Relaxed structures: C5N4

Hydrostatic pressure was applied to C5N4. The atoms and the lattice relaxed at each pressure.

C5N4 (R3c), relaxed in HSE06+D3 (VASP):
{"group": "R3c", "cell": {"a": 8.991, "c": 11.589}, "sites": [["C", "6a", 0, 0, 0.127], ["C", "6a", 0, 0, 0.4994], ["C", "18b", 0.0206, 0.1645, 0.1691], ["N", "6a", 0, 0, 0.4004], ["N", "18b", 0.0376, 0.293, 0.2008]]}

C5N4 (R3c), relaxed in rev-vdW-DF2 (Quantum ESPRESSO):
{"group": "R3c", "cell": {"a": 8.743, "c": 11.4}, "sites": [["C", "6a", 0, 0, 0.127], ["C", "6a", 0, 0, 0.4968], ["C", "18b", 0.0154, 0.1676, 0.17], ["N", "6a", 0, 0, 0.395], ["N", "18b", 0.0295, 0.3, 0.2025]]}

C5N4 (R3c), relaxed in PBEsol+D3(BJ) (VASP):
{"group": "R3c", "cell": {"a": 8.711, "c": 11.24}, "sites": [["C", "6a", 0, 0, 0.1265], ["C", "6a", 0, 0, 0.4949], ["C", "18b", 0.0253, 0.1714, 0.1703], ["N", "6a", 0, 0, 0.3918], ["N", "18b", 0.0263, 0.4079, 0.8708]]}

C5N4 (R3c), at 1 GPa, relaxed in HSE06+D3 (VASP):
{"group": "R3c", "cell": {"a": 8.681, "c": 11.32}, "sites": [["C", "6a", 0, 0, 0.1273], ["C", "6a", 0, 0, 0.497], ["C", "18b", 0.0124, 0.1665, 0.1701], ["N", "6a", 0, 0, 0.3957], ["N", "18b", 0.0239, 0.2974, 0.202]]}

C5N4 (R3c), at 1 GPa, relaxed in rev-vdW-DF2 (Quantum ESPRESSO):
{"group": "R3c", "cell": {"a": 8.505, "c": 11.192}, "sites": [["C", "6a", 0, 0, 0.1273], ["C", "6a", 0, 0, 0.4949], ["C", "18b", 0.0099, 0.1696, 0.1709], ["N", "6a", 0, 0, 0.3913], ["N", "18b", 0.0207, 0.3042, 0.2035]]}

C5N4 (R3c), at 1 GPa, relaxed in r2SCAN+D3(BJ) (VASP):
{"group": "R3c", "cell": {"a": 8.482, "c": 11.154}, "sites": [["C", "6a", 0, 0, 0.1273], ["C", "6a", 0, 0, 0.4949], ["C", "18b", 0.0105, 0.1697, 0.1708], ["N", "6a", 0, 0, 0.3917], ["N", "18b", 0.021, 0.3037, 0.2033]]}

C5N4 (R3c), at 1 GPa, relaxed in PBEsol+D3(BJ) (VASP):
{"group": "R3c", "cell": {"a": 8.402, "c": 11.036}, "sites": [["C", "6a", 0, 0, 0.1268], ["C", "6a", 0, 0, 0.4931], ["C", "18b", 0.0136, 0.1724, 0.1712], ["N", "6a", 0, 0, 0.3881], ["N", "18b", 0.0233, 0.3856, 0.8717]]}

C5N4 (R3c), at 2 GPa, relaxed in HSE06+D3 (VASP):
{"group": "R3c", "cell": {"a": 8.492, "c": 11.148}, "sites": [["C", "6a", 0, 0, 0.1275], ["C", "6a", 0, 0, 0.4954], ["C", "18b", 0.0088, 0.1684, 0.1708], ["N", "6a", 0, 0, 0.3926], ["N", "18b", 0.0182, 0.3011, 0.2029]]}

C5N4 (R3c), at 2 GPa, relaxed in rev-vdW-DF2 (Quantum ESPRESSO):
{"group": "R3c", "cell": {"a": 8.355, "c": 11.05}, "sites": [["C", "6a", 0, 0, 0.1274], ["C", "6a", 0, 0, 0.4936], ["C", "18b", 0.0073, 0.1712, 0.1714], ["N", "6a", 0, 0, 0.3887], ["N", "18b", 0.0169, 0.3078, 0.2042]]}

C5N4 (R3c), at 2 GPa, relaxed in r2SCAN+D3(BJ) (VASP):
{"group": "R3c", "cell": {"a": 8.339, "c": 11.02}, "sites": [["C", "6a", 0, 0, 0.1275], ["C", "6a", 0, 0, 0.4937], ["C", "18b", 0.0078, 0.1712, 0.1714], ["N", "6a", 0, 0, 0.3893], ["N", "18b", 0.0169, 0.3069, 0.2039]]}

C5N4 (R3c), at 2 GPa, relaxed in PBEsol+D3(BJ) (VASP):
{"group": "R3c", "cell": {"a": 8.242, "c": 10.899}, "sites": [["C", "6a", 0, 0, 0.127], ["C", "6a", 0, 0, 0.4918], ["C", "18b", 0.0095, 0.1737, 0.1717], ["N", "6a", 0, 0, 0.3856], ["N", "18b", 0.0203, 0.3763, 0.8724]]}

C5N4 (R3c), at 3 GPa, relaxed in HSE06+D3 (VASP):
{"group": "R3c", "cell": {"a": 8.361, "c": 11.016}, "sites": [["C", "6a", 0, 0, 0.1276], ["C", "6a", 0, 0, 0.4941], ["C", "18b", 0.0073, 0.1701, 0.1713], ["N", "6a", 0, 0, 0.3902], ["N", "18b", 0.016, 0.3046, 0.2036]]}

C5N4 (R3c), at 3 GPa, relaxed in rev-vdW-DF2 (Quantum ESPRESSO):
{"group": "R3c", "cell": {"a": 8.242, "c": 10.938}, "sites": [["C", "6a", 0, 0, 0.1276], ["C", "6a", 0, 0, 0.4926], ["C", "18b", 0.0055, 0.1726, 0.1718], ["N", "6a", 0, 0, 0.3867], ["N", "18b", 0.0145, 0.3107, 0.2047]]}

C5N4 (R3c), at 3 GPa, relaxed in r2SCAN+D3(BJ) (VASP):
{"group": "R3c", "cell": {"a": 8.233, "c": 10.914}, "sites": [["C", "6a", 0, 0, 0.1276], ["C", "6a", 0, 0, 0.4928], ["C", "18b", 0.0061, 0.1724, 0.1718], ["N", "6a", 0, 0, 0.3875], ["N", "18b", 0.0145, 0.3096, 0.2044]]}

C5N4 (R3c), at 3 GPa, relaxed in PBEsol+D3(BJ) (VASP):
{"group": "R3c", "cell": {"a": 8.128, "c": 10.795}, "sites": [["C", "6a", 0, 0, 0.127], ["C", "6a", 0, 0, 0.4908], ["C", "18b", 0.0071, 0.1748, 0.1721], ["N", "6a", 0, 0, 0.3836], ["N", "18b", 0.0176, 0.3703, 0.8729]]}
